Relaxed structures: CV2

One point defect at a time was put into strained CV2: V vacancy; H interstitial. The perfect cell has 27 atoms. Its lattice was held, and the atoms relaxed.

CV2 (P-3m1), under +2.25% of biaxial strain in the (0001) plane, relaxed in PBEsol:
{"group": "P-3m1", "cell": {"a": 2.924, "c": 4.434}, "sites": [["C", "1a", 0, 0, 0], ["V", "2d", "1/3", "2/3", 0.2512]]}

A neutral V vacancy in CV2 (P-3m1), under +2.25% of biaxial strain in the (0001) plane, 27-atom cell, relaxed in PBEsol:
{"group": "R3m", "cell": {"a": 8.772, "c": 13.301}, "sites": [["C", "9b", 0.219, 0.4379, 0.779], ["C", "9b", 0.2213, 0.4426, 0.1106], ["C", "9b", 0.2218, 0.4436, 0.4444], ["V", "3a", 0, 0, 0.3625], ["V", "3a", 0, 0, 0.6925], ["V", "9b", 0.1082, 0.2163, 0.1915], ["V", "9b", 0.1094, 0.2188, 0.8629], ["V", "9b", 0.111, 0.2219, 0.5281], ["V", "18c", 0.003, 0.334, 0.6947]]}

A neutral H interstitial in CV2 (P-3m1), under +2.25% of biaxial strain in the (0001) plane, 27-atom cell, relaxed in PBEsol:
{"group": "R-3m", "cell": {"a": 8.772, "c": 13.301}, "sites": [["C", "3b", 0, 0, 0.5], ["C", "6c", 0, 0, 0.1709], ["C", "18g", 0, 0.3336, 0.5], ["H", "3a", 0, 0, 0], ["V", "18h", 0.1096, 0.5548, 0.4153], ["V", "18h", 0.1107, 0.2214, 0.0846], ["V", "18h", 0.1111, 0.5555, 0.0832]]}
